Relaxed structures from a DFT study of a vacancy on As's site in AlAs (F-43m)

They can include metastable forms, forms that only their symmetry keeps from distorting, and reference structures, such as a clean host or a free molecule. Many lattices were held, and may come from another functional.

A supercell with the defect (32 Al and 31 As atoms, charge +3), relaxed in r2SCAN:
63
Lattice="0 11.3537 0 -11.3537 0 0 0 0 11.3537" pbc="T T T"
Al -5.635 0.002 0.003
Al -2.878 2.833 0.003
Al -11.349 5.716 0.003
Al -8.518 8.473 0.003
As -4.257 1.417 1.419
As -1.442 4.278 1.376
As -9.934 7.094 1.419
As -4.258 7.094 1.419
As -7.073 9.909 1.376
As -7.073 4.278 1.463
As -1.442 9.909 1.463
Al -2.878 0.002 2.834
Al -5.635 2.833 2.834
Al -8.518 5.716 2.834
Al -11.349 8.473 2.834
Al -2.859 5.696 2.852
Al -5.655 8.493 2.852
Al -0.323 3.161 3.162
Al -8.19 11.028 3.162
As -1.442 1.373 4.281
As -7.073 1.461 4.281
As -9.891 4.278 4.281
As -4.258 4.259 4.262
As -7.092 7.094 4.262
As -1.423 7.094 4.261
As -9.978 9.91 4.281
As -4.257 9.928 4.261
Al -11.349 0.002 5.717
Al -8.518 2.833 5.717
Al -2.859 2.851 5.697
Al -5.67 5.681 5.682
Al -0.014 5.696 5.697
Al -8.5 8.493 5.697
Al -2.843 8.508 5.682
Al -5.655 11.338 5.697
As -9.934 1.417 7.096
As -4.258 1.417 7.096
As -7.092 4.259 7.096
As -1.423 4.259 7.096
As -9.935 7.094 7.096
As -4.258 7.094 7.096
As -7.092 9.928 7.096
As -1.423 9.928 7.096
Al -8.518 0.002 8.474
Al -11.349 2.833 8.474
Al -5.655 2.851 8.493
Al -8.5 5.696 8.493
Al -2.843 5.681 8.509
Al -5.67 8.508 8.509
Al -0.013 8.493 8.494
Al -2.858 11.338 8.494
As -7.073 1.373 9.912
As -1.442 1.461 9.912
As -9.978 4.278 9.912
As -4.257 4.259 9.931
As -7.092 7.094 9.931
As -1.423 7.094 9.931
As -9.89 9.909 9.912
As -4.258 9.928 9.931
Al -8.19 3.161 11.029
Al -0.323 11.028 11.029
Al -5.655 5.696 11.339
Al -2.858 8.493 11.339

A supercell with the defect (108 Al and 107 As atoms, charge +3), relaxed in r2SCAN:
215
Lattice="0 17.0306 0 -17.0306 0 0 0 0 17.0306" pbc="T T T"
Al -11.291 0.009 0.009
Al -2.9 2.829 0.009
Al -17.021 5.739 0.009
Al -14.201 14.13 0.009
As -9.897 1.419 1.419
As -4.294 1.418 1.42
As -7.095 4.265 1.419
As -1.446 4.285 1.376
As -15.611 7.133 1.419
As -9.921 7.109 1.428
As -4.27 7.109 1.409
As -12.765 9.935 1.419
As -7.096 9.934 1.419
As -1.427 9.934 1.42
As -15.612 12.736 1.42
As -9.921 12.759 1.409
As -4.271 12.758 1.43
As -12.745 15.584 1.376
As -7.096 15.603 1.42
As -12.745 4.285 1.461
As -1.448 15.582 1.464
Al -2.901 0.008 2.83
Al -11.291 2.829 2.829
Al -5.697 2.849 2.85
Al -14.201 5.739 2.828
Al -8.507 5.683 2.841
Al -11.347 8.523 2.841
Al -5.684 8.522 2.845
Al -0.011 8.535 2.85
Al -14.181 11.333 2.85
Al -8.508 11.346 2.845
Al -2.846 11.344 2.843
Al -17.023 14.129 2.83
Al -5.686 14.184 2.843
Al -8.495 17.019 2.85
Al -2.878 5.716 2.852
Al -11.314 14.152 2.852
Al -0.341 3.178 3.179
Al -13.852 16.689 3.179
As -7.096 1.418 4.266
As -1.447 1.374 4.286
As -12.745 1.462 4.285
As -15.568 4.285 4.285
As -9.929 4.262 4.262
As -4.262 4.258 4.26
As -12.768 7.101 4.262
As -7.096 7.097 4.261
As -1.421 7.099 4.26
As -15.612 9.934 4.265
As -9.932 9.934 4.261
As -4.261 9.933 4.262
As -12.772 12.768 4.26
As -7.097 12.769 4.262
As -1.425 12.766 4.264
As -15.656 15.582 4.286
As -9.93 15.609 4.26
As -4.264 15.605 4.264
Al -17.022 0.008 5.74
Al -14.201 2.829 5.739
Al -8.507 2.842 5.683
Al -2.879 2.851 5.717
Al -11.349 5.681 5.68
Al -5.682 5.685 5.686
Al -0.014 5.716 5.717
Al -14.188 8.523 5.683
Al -8.514 8.516 5.682
Al -2.848 8.52 5.686
Al -11.345 11.347 5.686
Al -0.004 11.345 5.684
Al -5.679 11.351 5.683
Al -14.179 14.151 5.717
Al -8.51 14.182 5.686
Al -2.844 14.186 5.682
Al -11.314 17.016 5.717
Al -5.685 17.026 5.684
As -15.612 1.418 7.133
As -9.921 1.428 7.109
As -4.271 1.408 7.11
As -12.768 4.262 7.101
As -7.096 4.26 7.098
As -1.421 4.258 7.101
As -15.601 7.109 7.109
As -9.934 7.095 7.096
As -4.26 7.097 7.099
As -12.769 9.934 7.098
As -7.097 9.933 7.098
As -1.424 9.933 7.099
As -15.622 12.758 7.11
As -9.932 12.769 7.099
As -4.259 12.771 7.097
As -12.772 15.608 7.101
As -7.097 15.606 7.099
As -1.425 15.605 7.103
Al -11.347 2.842 8.522
Al -5.684 2.845 8.522
Al -0.011 2.849 8.536
Al -14.188 5.683 8.522
Al -8.513 5.682 8.516
Al -2.847 5.685 8.521
Al -11.348 8.517 8.516
Al -5.68 8.518 8.518
Al -0.006 8.522 8.523
Al -14.185 11.346 8.522
Al -8.512 11.35 8.518
Al -2.844 11.351 8.517
Al -11.344 14.182 8.521
Al -5.679 14.186 8.518
Al -0.004 14.185 8.524
Al -14.181 17.019 8.536
Al -8.508 17.023 8.523
Al -2.845 17.026 8.524
As -12.765 1.419 9.934
As -7.096 1.419 9.935
As -1.427 1.418 9.935
As -15.611 4.265 9.934
As -9.932 4.261 9.934
As -4.26 4.26 9.934
As -12.769 7.098 9.934
As -7.096 7.097 9.934
As -1.423 7.098 9.934
As -15.611 9.934 9.935
As -9.933 9.934 9.934
As -4.26 9.933 9.935
As -12.769 12.77 9.934
As -7.096 12.77 9.935
As -1.423 12.769 9.936
As -15.612 15.603 9.935
As -9.932 15.607 9.934
As -4.261 15.606 9.936
Al -14.18 2.85 11.333
Al -8.507 2.845 11.346
Al -2.844 2.842 11.346
Al -11.343 5.686 11.347
Al -0.003 5.683 11.346
Al -14.184 8.522 11.346
Al -8.511 8.518 11.35
Al -0.006 11.346 11.347
Al -14.188 14.186 11.346
Al -2.847 14.182 11.349
Al -11.347 17.027 11.346
Al -5.684 17.024 11.347
Al -0.011 17.019 11.334
Al -5.678 5.682 11.352
Al -2.844 8.516 11.352
Al -11.347 11.352 11.352
Al -5.679 11.35 11.351
Al -8.513 14.186 11.352
As -15.611 1.419 12.736
As -9.921 1.41 12.759
As -4.271 1.429 12.76
As -12.77 4.26 12.768
As -7.096 4.261 12.77
As -1.424 4.262 12.767
As -15.62 7.109 12.759
As -9.931 7.098 12.77
As -4.257 7.095 12.773
As -12.769 9.934 12.77
As -7.096 9.934 12.771
As -1.423 9.934 12.771
As -15.601 12.759 12.76
As -9.934 12.772 12.773
As -4.26 12.77 12.771
As -12.768 15.606 12.767
As -7.096 15.607 12.771
As -1.421 15.609 12.769
Al -14.201 0.009 14.13
Al -17.021 2.829 14.13
Al -5.684 2.842 14.185
Al -11.313 2.853 14.151
Al -14.177 5.717 14.151
Al -8.509 5.687 14.182
Al -2.842 5.681 14.188
Al -11.343 8.521 14.182
Al -5.678 8.517 14.186
Al -0.003 8.523 14.185
Al -14.188 11.346 14.185
Al -2.847 11.348 14.183
Al -8.513 11.352 14.186
Al -11.349 14.188 14.188
Al -5.682 14.183 14.183
Al -0.014 14.152 14.152
Al -8.507 17.027 14.185
Al -2.878 17.016 14.152
As -12.745 1.376 15.583
As -7.095 1.419 15.604
As -1.446 1.462 15.583
As -15.654 4.286 15.583
As -9.929 4.26 15.609
As -4.262 4.262 15.606
As -12.77 7.101 15.609
As -7.096 7.098 15.607
As -1.423 7.101 15.606
As -15.611 9.934 15.604
As -9.932 9.934 15.607
As -4.26 9.934 15.608
As -12.768 12.767 15.606
As -7.096 12.77 15.608
As -1.421 12.768 15.61
As -15.568 15.584 15.583
As -9.929 15.606 15.606
As -4.262 15.608 15.61
Al -13.851 3.179 16.689
Al -0.341 16.689 16.691
Al -8.494 2.85 17.019
Al -11.313 5.717 17.015
Al -5.684 5.683 17.026
Al -14.18 8.536 17.019
Al -8.507 8.522 17.023
Al -2.844 8.523 17.026
Al -11.347 11.346 17.026
Al -5.684 11.346 17.024
Al -0.011 11.333 17.02
Al -8.507 14.186 17.026
Al -2.879 14.151 17.018
Al -5.697 17.019 17.02

A supercell with the defect (32 Al and 31 As atoms, charge +3), relaxed in HSE06 with r2SCAN's correction to the forces for the k-mesh:
63
Lattice="0 11.3524 0 -11.3524 0 0 0 0 11.3524" pbc="T T T"
Al -5.633 0.002 0.003
Al -2.879 2.833 0.003
Al -11.348 5.717 0.003
Al -8.517 8.471 0.003
As -4.257 1.417 1.419
As -1.444 4.28 1.375
As -9.933 7.093 1.419
As -4.257 7.093 1.419
As -7.07 9.906 1.375
As -7.07 4.28 1.464
As -1.444 9.905 1.464
Al -2.879 0.002 2.834
Al -5.633 2.833 2.834
Al -8.517 5.717 2.834
Al -11.348 8.471 2.834
Al -2.859 5.697 2.85
Al -5.653 8.491 2.85
Al -0.334 3.172 3.173
Al -8.178 11.015 3.173
As -1.445 1.372 4.283
As -7.07 1.461 4.283
As -9.888 4.28 4.283
As -4.256 4.259 4.261
As -7.091 7.094 4.261
As -1.423 7.093 4.261
As -9.978 9.906 4.283
As -4.257 9.927 4.261
Al -11.348 0.002 5.717
Al -8.517 2.833 5.718
Al -2.859 2.849 5.697
Al -5.669 5.681 5.681
Al -0.012 5.697 5.697
Al -8.501 8.491 5.697
Al -2.843 8.507 5.681
Al -5.653 11.338 5.697
As -9.933 1.417 7.096
As -4.257 1.417 7.095
As -7.091 4.259 7.096
As -1.423 4.259 7.095
As -9.933 7.093 7.095
As -4.257 7.093 7.095
As -7.091 9.927 7.095
As -1.423 9.927 7.096
Al -8.517 0.002 8.472
Al -11.348 2.833 8.472
Al -5.653 2.85 8.492
Al -8.501 5.697 8.492
Al -2.843 5.681 8.508
Al -5.669 8.507 8.508
Al -0.012 8.491 8.492
Al -2.859 11.338 8.492
As -7.069 1.373 9.908
As -1.444 1.461 9.909
As -9.977 4.28 9.908
As -4.258 4.259 9.93
As -7.091 7.092 9.93
As -1.423 7.094 9.93
As -9.889 9.906 9.909
As -4.256 9.927 9.93
Al -8.177 3.172 11.016
Al -0.335 11.015 11.016
Al -5.654 5.696 11.339
Al -2.859 8.491 11.339

A supercell with the defect (32 Al and 31 As atoms, charge +3), relaxed in PBEsol with r2SCAN's correction to the forces for the k-mesh:
63
Lattice="0 11.3638 0 -11.3638 0 0 0 0 11.3638" pbc="T T T"
Al -5.635 0.002 0.002
Al -2.884 2.838 0.001
Al -11.359 5.726 0.001
Al -8.524 8.477 0.002
As -4.26 1.418 1.42
As -1.446 4.286 1.371
As -9.943 7.101 1.42
As -4.262 7.1 1.42
As -7.075 9.916 1.371
As -7.075 4.286 1.47
As -1.448 9.913 1.473
Al -2.886 0 2.839
Al -5.635 2.837 2.837
Al -8.524 5.726 2.837
Al -11.361 8.475 2.839
Al -2.859 5.699 2.852
Al -5.662 8.502 2.852
Al -0.334 3.172 3.176
Al -8.189 11.027 3.176
As -1.448 1.366 4.29
As -7.075 1.468 4.287
As -9.893 4.286 4.287
As -4.259 4.264 4.267
As -7.098 7.102 4.267
As -1.427 7.097 4.268
As -9.995 9.913 4.29
As -4.265 9.935 4.268
Al -11.361 0 5.727
Al -8.524 2.837 5.726
Al -2.86 2.851 5.701
Al -5.675 5.686 5.687
Al -0.011 5.699 5.7
Al -8.51 8.502 5.701
Al -2.847 8.515 5.688
Al -5.662 11.35 5.701
As -9.943 1.418 7.102
As -4.262 1.418 7.103
As -7.097 4.265 7.104
As -1.426 4.264 7.101
As -9.944 7.1 7.102
As -4.262 7.1 7.103
As -7.098 9.936 7.101
As -1.427 9.935 7.106
Al -8.524 0.002 8.477
Al -11.359 2.837 8.477
Al -5.661 2.852 8.502
Al -8.509 5.701 8.502
Al -2.846 5.687 8.516
Al -5.675 8.516 8.516
Al -0.011 8.502 8.503
Al -2.859 11.351 8.504
As -7.075 1.369 9.916
As -1.445 1.468 9.917
As -9.992 4.287 9.916
As -4.263 4.264 9.938
As -7.097 7.099 9.938
As -1.426 7.102 9.939
As -9.893 9.916 9.917
As -4.259 9.936 9.939
Al -8.186 3.176 11.027
Al -0.334 11.027 11.031
Al -5.661 5.7 11.35
Al -2.859 8.502 11.351
